Relaxed structures: Bi2O2Se

Hydrostatic pressure was applied to Bi2O2Se. The atoms and the lattice relaxed at each pressure.

Bi2O2Se (I4/mmm), relaxed in OFR2 (VASP):
{"group": "I4/mmm", "cell": {"a": 3.874, "c": 12.169}, "sites": [["Bi", "4e", 0, 0, 0.3541], ["O", "4d", 0, 0.5, 0.25], ["Se", "2a", 0, 0, 0]]}

Bi2O2Se (I4/mmm), at 2.5 GPa, relaxed in r2SCAN (VASP):
{"group": "I4/mmm", "cell": {"a": 3.868, "c": 12.129}, "sites": [["Bi", "4e", 0, 0, 0.3541], ["O", "4d", 0, 0.5, 0.25], ["Se", "2a", 0, 0, 0]]}

Bi2O2Se (I4/mmm), at 2.5 GPa, relaxed in LDA (GPAW):
{"group": "I4/mmm", "cell": {"a": 3.812, "c": 11.865}, "sites": [["Bi", "4e", 0, 0, 0.3557], ["O", "4d", 0, 0.5, 0.25], ["Se", "2a", 0, 0, 0]]}

Bi2O2Se (I4/mmm), at 2.5 GPa, relaxed in OFR2 (VASP):
{"group": "I4/mmm", "cell": {"a": 3.847, "c": 12.012}, "sites": [["Bi", "4e", 0, 0, 0.3554], ["O", "4d", 0, 0.5, 0.25], ["Se", "2a", 0, 0, 0]]}

Bi2O2Se (I4/mmm), at 2.5 GPa, relaxed in HSE06 (VASP):
{"group": "I4/mmm", "cell": {"a": 3.849, "c": 12.081}, "sites": [["Bi", "4e", 0, 0, 0.3539], ["O", "4d", 0, 0.5, 0.25], ["Se", "2a", 0, 0, 0]]}

Bi2O2Se (I4/mmm), at 5 GPa, relaxed in r2SCAN (VASP):
{"group": "I4/mmm", "cell": {"a": 3.844, "c": 11.989}, "sites": [["Bi", "4e", 0, 0, 0.3552], ["O", "4d", 0, 0.5, 0.25], ["Se", "2a", 0, 0, 0]]}

Bi2O2Se (I4/mmm), at 5 GPa, relaxed in LDA (GPAW):
{"group": "I4/mmm", "cell": {"a": 3.789, "c": 11.739}, "sites": [["Bi", "4e", 0, 0, 0.3567], ["O", "4d", 0, 0.5, 0.25], ["Se", "2a", 0, 0, 0]]}

Bi2O2Se (I4/mmm), at 5 GPa, relaxed in OFR2 (VASP):
{"group": "I4/mmm", "cell": {"a": 3.823, "c": 11.881}, "sites": [["Bi", "4e", 0, 0, 0.3565], ["O", "4d", 0, 0.5, 0.25], ["Se", "2a", 0, 0, 0]]}

Bi2O2Se (I4/mmm), at 5 GPa, relaxed in HSE06 (VASP):
{"group": "I4/mmm", "cell": {"a": 3.825, "c": 11.941}, "sites": [["Bi", "4e", 0, 0, 0.3551], ["O", "4d", 0, 0.5, 0.25], ["Se", "2a", 0, 0, 0]]}

Bi2O2Se (I4/mmm), at 7.5 GPa, relaxed in r2SCAN (VASP):
{"group": "I4/mmm", "cell": {"a": 3.822, "c": 11.865}, "sites": [["Bi", "4e", 0, 0, 0.3562], ["O", "4d", 0, 0.5, 0.25], ["Se", "2a", 0, 0, 0]]}

Bi2O2Se (I4/mmm), at 7.5 GPa, relaxed in PBEsol (VASP):
{"group": "I4/mmm", "cell": {"a": 3.801, "c": 11.739}, "sites": [["Bi", "4e", 0, 0, 0.3577], ["O", "4d", 0, 0.5, 0.25], ["Se", "2a", 0, 0, 0]]}

Bi2O2Se (I4/mmm), at 7.5 GPa, relaxed in LDA (GPAW):
{"group": "I4/mmm", "cell": {"a": 3.768, "c": 11.629}, "sites": [["Bi", "4e", 0, 0, 0.3576], ["O", "4d", 0, 0.5, 0.25], ["Se", "2a", 0, 0, 0]]}

Bi2O2Se (I4/mmm), at 7.5 GPa, relaxed in OFR2 (VASP):
{"group": "I4/mmm", "cell": {"a": 3.801, "c": 11.761}, "sites": [["Bi", "4e", 0, 0, 0.3574], ["O", "4d", 0, 0.5, 0.25], ["Se", "2a", 0, 0, 0]]}

Bi2O2Se (I4/mmm), at 7.5 GPa, relaxed in HSE06 (VASP):
{"group": "I4/mmm", "cell": {"a": 3.803, "c": 11.818}, "sites": [["Bi", "4e", 0, 0, 0.3561], ["O", "4d", 0, 0.5, 0.25], ["Se", "2a", 0, 0, 0]]}

Bi2O2Se (I4/mmm), at 10 GPa, relaxed in r2SCAN (VASP):
{"group": "I4/mmm", "cell": {"a": 3.802, "c": 11.754}, "sites": [["Bi", "4e", 0, 0, 0.3571], ["O", "4d", 0, 0.5, 0.25], ["Se", "2a", 0, 0, 0]]}

Bi2O2Se (I4/mmm), at 10 GPa, relaxed in LDA (GPAW):
{"group": "I4/mmm", "cell": {"a": 3.749, "c": 11.531}, "sites": [["Bi", "4e", 0, 0, 0.3584], ["O", "4d", 0, 0.5, 0.25], ["Se", "2a", 0, 0, 0]]}

Bi2O2Se (I4/mmm), at 10 GPa, relaxed in OFR2 (VASP):
{"group": "I4/mmm", "cell": {"a": 3.781, "c": 11.657}, "sites": [["Bi", "4e", 0, 0, 0.3583], ["O", "4d", 0, 0.5, 0.25], ["Se", "2a", 0, 0, 0]]}

Bi2O2Se (I4/mmm), at 10 GPa, relaxed in HSE06 (VASP):
{"group": "I4/mmm", "cell": {"a": 3.784, "c": 11.708}, "sites": [["Bi", "4e", 0, 0, 0.357], ["O", "4d", 0, 0.5, 0.25], ["Se", "2a", 0, 0, 0]]}
